Relaxed structures: WMoTe4

One point defect at a time was put into WMoTe4: Te vacancy (next to 3 W); W vacancy; F interstitial. The perfect cell has 24 atoms. Its lattice was held, and the atoms relaxed.

A neutral F interstitial in WMoTe4 (P-6m2), 24-atom cell, relaxed in rev-vdW-DF2 (VASP):
{"group": "P-6m2", "cell": {"a": 7.07, "c": 14.094}, "sites": [["F", "1f", "2/3", "1/3", 0.5], ["Mo", "1b", 0, 0, 0.5], ["Mo", "3k", 0.0295, 0.5148, 0.5], ["Te", "2g", 0, 0, 0.1297], ["Te", "2h", "1/3", "2/3", 0.3605], ["Te", "6n", 0.3239, 0.162, 0.3697], ["Te", "6n", 0.5002, 0.0004, 0.1291], ["W", "1c", "1/3", "2/3", 0], ["W", "3j", 0.3325, 0.1663, 0]]}
